Relaxed structures: MgZr4Zn

In MgZr4Zn, one Zr atom in 16 (next to 4 Mg and 8 Zr) was replaced by Sc, Ti or Hf. All runs used one cell of 24 atoms, in which the atoms and the lattice relaxed.

MgZr4Zn (P4/mmm), relaxed in PBEsol:
{"group": "P4/mmm", "cell": {"a": 3.023, "c": 13.659}, "sites": [["Mg", "1a", 0, 0, 0], ["Zn", "1d", 0.5, 0.5, 0.5], ["Zr", "2g", 0, 0, 0.3526], ["Zr", "2h", 0.5, 0.5, 0.1844]]}

Sc substituting for Zr (next to 4 Mg and 8 Zr) in MgZr4Zn (P4/mmm), 1 in 16, relaxed in PBEsol:
{"group": "I4mm", "cell": {"a": 6.325, "c": 25.292}, "sites": [["Mg", "8c", 0.2489, 0.2489, 0.7501], ["Sc", "2a", 0, 0, 0.3424], ["Zn", "2a", 0, 0, 0], ["Zn", "2a", 0, 0, 0.4993], ["Zn", "4b", 0, 0.5, 0.4998], ["Zr", "2a", 0, 0, 0.1573], ["Zr", "2a", 0, 0, 0.657], ["Zr", "2a", 0, 0, 0.8432], ["Zr", "4b", 0, 0.5, 0.1573], ["Zr", "4b", 0, 0.5, 0.3439], ["Zr", "8c", 0.2499, 0.2499, 0.5708], ["Zr", "8c", 0.25, 0.25, 0.4288]]}

Sc substituting for Zr (next to 4 Mg and 8 Zr) in MgZr4Zn (P4/mmm), 1 in 16, relaxed in r2SCAN:
{"group": "I4mm", "cell": {"a": 6.466, "c": 25.124}, "sites": [["Mg", "8c", 0.2489, 0.2489, 0.7501], ["Sc", "2a", 0, 0, 0.342], ["Zn", "2a", 0, 0, 0.0001], ["Zn", "2a", 0, 0, 0.4996], ["Zn", "4b", 0, 0.5, 0.4999], ["Zr", "2a", 0, 0, 0.1574], ["Zr", "2a", 0, 0, 0.6571], ["Zr", "2a", 0, 0, 0.8428], ["Zr", "4b", 0, 0.5, 0.1575], ["Zr", "4b", 0, 0.5, 0.3433], ["Zr", "8c", 0.2499, 0.2499, 0.5713], ["Zr", "8c", 0.25, 0.25, 0.4286]]}

Sc substituting for Zr (next to 4 Mg and 8 Zr) in MgZr4Zn (P4/mmm), 1 in 16, relaxed in HSE06:
{"group": "I4mm", "cell": {"a": 6.525, "c": 24.775}, "sites": [["Mg", "8c", 0.2489, 0.2489, 0.7501], ["Sc", "2a", 0, 0, 0.342], ["Zn", "2a", 0, 0, 0.0002], ["Zn", "2a", 0, 0, 0.4997], ["Zn", "4b", 0, 0.5, 0.5], ["Zr", "2a", 0, 0, 0.1575], ["Zr", "2a", 0, 0, 0.6575], ["Zr", "2a", 0, 0, 0.8425], ["Zr", "4b", 0, 0.5, 0.1577], ["Zr", "4b", 0, 0.5, 0.3428], ["Zr", "8c", 0.2498, 0.2498, 0.5727], ["Zr", "8c", 0.25, 0.25, 0.9271]]}

Ti substituting for Zr (next to 4 Mg and 8 Zr) in MgZr4Zn (P4/mmm), 1 in 16, relaxed in PBEsol:
{"group": "I4mm", "cell": {"a": 6.022, "c": 27.26}, "sites": [["Mg", "8c", 0.2481, 0.2481, 0.251], ["Ti", "2a", 0, 0, 0.3459], ["Zn", "2a", 0, 0, 0.4997], ["Zn", "2a", 0, 0, 0.9993], ["Zn", "4b", 0, 0.5, 0.4995], ["Zr", "2a", 0, 0, 0.1578], ["Zr", "2a", 0, 0, 0.6584], ["Zr", "2a", 0, 0, 0.8411], ["Zr", "4b", 0, 0.5, 0.1586], ["Zr", "4b", 0, 0.5, 0.3415], ["Zr", "8c", 0.2483, 0.2483, 0.425], ["Zr", "8c", 0.2499, 0.2499, 0.5736]]}

Hf substituting for Zr (next to 4 Mg and 8 Zr) in MgZr4Zn (P4/mmm), 1 in 16, relaxed in PBEsol:
{"group": "I4mm", "cell": {"a": 6.048, "c": 27.282}, "sites": [["Hf", "2a", 0, 0, 0.3433], ["Mg", "8c", 0.2495, 0.2495, 0.2503], ["Zn", "2a", 0, 0, 0.5], ["Zn", "2a", 0, 0, 0.9999], ["Zn", "4b", 0, 0.5, 0.4999], ["Zr", "2a", 0, 0, 0.1577], ["Zr", "2a", 0, 0, 0.6578], ["Zr", "2a", 0, 0, 0.8419], ["Zr", "4b", 0, 0.5, 0.158], ["Zr", "4b", 0, 0.5, 0.342], ["Zr", "8c", 0.2497, 0.2497, 0.426], ["Zr", "8c", 0.2499, 0.2499, 0.5736]]}

Hf substituting for Zr (next to 4 Mg and 8 Zr) in MgZr4Zn (P4/mmm), 1 in 16, relaxed in r2SCAN (doubtful: it relaxed to a cell whose proportions differ from the given one's by over 8%):
{"group": "I4mm", "cell": {"a": 6.436, "c": 25.276}, "sites": [["Hf", "2a", 0, 0, 0.3443], ["Mg", "8c", 0.2489, 0.2489, 0.2503], ["Zn", "2a", 0, 0, 0.5], ["Zn", "2a", 0, 0, 0.9998], ["Zn", "4b", 0, 0.5, 0.4998], ["Zr", "2a", 0, 0, 0.1568], ["Zr", "2a", 0, 0, 0.6573], ["Zr", "2a", 0, 0, 0.8428], ["Zr", "4b", 0, 0.5, 0.1571], ["Zr", "4b", 0, 0.5, 0.3429], ["Zr", "8c", 0.2494, 0.2494, 0.4288], ["Zr", "8c", 0.2499, 0.2499, 0.5708]]}
